Ca2PdRh (Fm-3m)

This crystal was built from Ca2PdAu (Fm-3m) by replacing Au by Rh.

r2SCAN: meta-GGA DFT (our DFT code), gave the structure
HSE06: hybrid DFT (our DFT code), relaxed for itself

Computing times, on virtual CPUs of a shared AMD EPYC server
Method | k-points | One run
r2SCAN (our DFT code) | 9×9×9 | 20 s on 1 CPU
OFR2 (VASP) | 9×9×9 | not given
revTPSS (VASP) | 9×9×9 | not given
HSE06 (our DFT code) | 7×7×7 | 40 s on 2 CPUs
PBEsol+DMFT (w2dynamics) | 16×16×16 | not given
One run is the wall time to compute the 4-atom cell from scratch, at fixed geometry with those k-points, plus any analysis of its bands, orbitals and charges, which differs between methods. DMFT's k-points and times are for primitive cells, which can have fewer atoms, and one run covers its bands and all the iterations of its loop.

The plasma energy is the unscreened one, from the bands' slopes on the Fermi surface, which was sampled on a fine grid of its own, and not on the k-mesh. It is not the plasmon's energy, which is shifted by transitions between bands. Among metals that have been measured, Drude fits to optical data mostly come within 10% of such values for simple and noble metals. They are up to about 40% lower for transition metals and their compounds, and lower still for strongly correlated ones. The resistivity is only the part that phonons cause in a perfect, ordered crystal, by the Boltzmann equation with harmonic phonons and no thermal expansion. ABINIT's is scaled to our DFT code's PBEsol plasma energy. In tests, half of 74 compounds measured 1.1 to 2 times r2SCAN's value, or 1.2 to 2.1 times PBEsol's, in part from their defects. A quarter measured more, carbides often several times as much, and a few about a third less than was computed. HSE06 tends to make a metal's bands too wide and its moments too large, so a GGA is often nearer to measurement.

The crystal is cubic (Fm-3m). Its primitive cell in POSCAR format:
Ca2PdRh
1.0
0 3.4405 3.4405
3.4405 0 3.4405
3.4405 3.4405 0
Ca Pd Rh
2 1 1
Direct
0.25 0.25 0.25
0.75 0.75 0.75
0 0 0
0.5 0.5 0.5

Formation energy (eV/atom): r2SCAN gives −0.469, HSE06 gives −0.560
Volume per atom (Å³): r2SCAN gives 20.36, HSE06 gives 20.69
Resistivity from phonons at 300 K (mean over directions), in μΩ cm: r2SCAN gives 4.46
Drude plasma energy (mean over directions), in eV: r2SCAN gives 5.52

It has no band gap in r2SCAN. It has none in HSE06 either. LDA in the program Quantum ESPRESSO disagrees on the volume per atom, giving 18.84 Å³. RevTPSS in the program VASP disagrees on the formation energy, giving −0.326 eV/atom. Dynamical mean-field theory (PBEsol+DMFT in w2dynamics; U = 4.5 eV and J = 0.67 eV on Rh d) describes the paramagnet at 600 K. Such results depend on U and J. The paramagnet is a Fermi liquid. It has a mass enhancement of 1.0 and no large unscreened d moment.

At 0 K, r2SCAN finds no imaginary vibration in a supercell of 32 atoms.